Relaxed structures: FeCo6Ni2

In FeCo6Ni2, every Fe atom was replaced by Mn or Ru. Each began in the structure of FeCo6Ni2, and the atoms and the lattice relaxed within its symmetry.

RuCo6Ni2 (Immm), spin-polarized, relaxed in PBEsol (VASP) (doubtful: two programs disagree under PBEsol):
{"group": "Immm", "cell": {"a": 2.475, "b": 7.447, "c": 10.516}, "sites": [["Co", "4g", 0, 0.337, 0], ["Co", "8l", 0, 0.3283, 0.3313], ["Ni", "4i", 0, 0, 0.332], ["Ru", "2a", 0, 0, 0]]}
